Relaxed structures: KO3Br

Biaxial strain was applied to KO3Br in the (0001) plane. Positive strain is tensile. The atoms and the rest of the lattice relaxed, so that the only stress is the imposed one.

KO3Br (R3m), relaxed in vdW-DF-cx (SIESTA):
{"group": "R3m", "cell": {"a": 5.915, "c": 8.142}, "sites": [["Br", "3a", 0, 0, 0.5055], ["K", "3a", 0, 0, 0.0241], ["O", "9b", 0.027, 0.5135, 0.0851]]}

KO3Br (R3m), +1.2% biaxial strain in the (0001) plane, relaxed in r2SCAN (VASP) (doubtful):
{"group": "R3m", "cell": {"a": 6.027, "c": 8.082}, "sites": [["Br", "3a", 0, 0, 0.5064], ["K", "3a", 0, 0, 0.018], ["O", "9b", 0.0418, 0.5209, 0.0869]]}

KO3Br (R3m), +1.2% biaxial strain in the (0001) plane, relaxed in PBEsol (VASP):
{"group": "R3m", "cell": {"a": 5.998, "c": 8.102}, "sites": [["Br", "3a", 0, 0, 0.5071], ["K", "3a", 0, 0, 0.0149], ["O", "9b", 0.0385, 0.5192, 0.0877]]}

KO3Br (R3m), +1.2% biaxial strain in the (0001) plane, relaxed in vdW-DF-cx (SIESTA):
{"group": "R3m", "cell": {"a": 5.986, "c": 8.046}, "sites": [["Br", "3a", 0, 0, 0.5058], ["K", "3a", 0, 0, 0.0259], ["O", "9b", 0.0304, 0.5152, 0.0845]]}

KO3Br (R3m), +2.4% biaxial strain in the (0001) plane, relaxed in r2SCAN (VASP) (doubtful):
{"group": "R3m", "cell": {"a": 6.098, "c": 7.958}, "sites": [["Br", "3a", 0, 0, 0.5069], ["K", "3a", 0, 0, 0.02], ["O", "9b", 0.0452, 0.5226, 0.086]]}

KO3Br (R3m), +2.4% biaxial strain in the (0001) plane, relaxed in PBEsol (VASP):
{"group": "R3m", "cell": {"a": 6.069, "c": 7.995}, "sites": [["Br", "3a", 0, 0, 0.5076], ["K", "3a", 0, 0, 0.0162], ["O", "9b", 0.0418, 0.5209, 0.0871]]}

KO3Br (R3m), +2.4% biaxial strain in the (0001) plane, relaxed in vdW-DF-cx (SIESTA):
{"group": "R3m", "cell": {"a": 6.057, "c": 7.963}, "sites": [["Br", "3a", 0, 0, 0.506], ["K", "3a", 0, 0, 0.0274], ["O", "9b", 0.0338, 0.5169, 0.0838]]}

KO3Br (R3m), +3.6% biaxial strain in the (0001) plane, relaxed in r2SCAN (VASP) (doubtful):
{"group": "R3m", "cell": {"a": 6.17, "c": 7.849}, "sites": [["Br", "3a", 0, 0, 0.5074], ["K", "3a", 0, 0, 0.0217], ["O", "9b", 0.0485, 0.5243, 0.0853]]}

KO3Br (R3m), +3.6% biaxial strain in the (0001) plane, relaxed in PBEsol (VASP):
{"group": "R3m", "cell": {"a": 6.14, "c": 7.898}, "sites": [["Br", "3a", 0, 0, 0.508], ["K", "3a", 0, 0, 0.0173], ["O", "9b", 0.0452, 0.5226, 0.0865]]}

KO3Br (R3m), +3.6% biaxial strain in the (0001) plane, relaxed in vdW-DF-cx (SIESTA):
{"group": "R3m", "cell": {"a": 6.128, "c": 7.879}, "sites": [["Br", "3a", 0, 0, 0.5064], ["K", "3a", 0, 0, 0.0289], ["O", "9b", 0.0372, 0.5186, 0.0832]]}

KO3Br (R3m), +3.6% biaxial strain in the (0001) plane, other dimensions held, relaxed in r2SCAN (VASP) (doubtful):
{"group": "R3m", "cell": {"a": 6.17, "c": 8.197}, "sites": [["Br", "3a", 0, 0, 0.5065], ["K", "3a", 0, 0, 0.0117], ["O", "9b", 0.0478, 0.5239, 0.0889]]}

KO3Br (R3m), +3.6% biaxial strain in the (0001) plane, other dimensions held, relaxed in PBEsol (VASP):
{"group": "R3m", "cell": {"a": 6.14, "c": 8.209}, "sites": [["Br", "3a", 0, 0, 0.5072], ["K", "3a", 0, 0, 0.0082], ["O", "9b", 0.0446, 0.5223, 0.0899]]}

KO3Br (R3m), +3.6% biaxial strain in the (0001) plane, other dimensions held, relaxed in vdW-DF-cx (SIESTA):
{"group": "R3m", "cell": {"a": 6.128, "c": 8.146}, "sites": [["Br", "3a", 0, 0, 0.5052], ["K", "3a", 0, 0, 0.023], ["O", "9b", 0.0366, 0.5183, 0.0856]]}
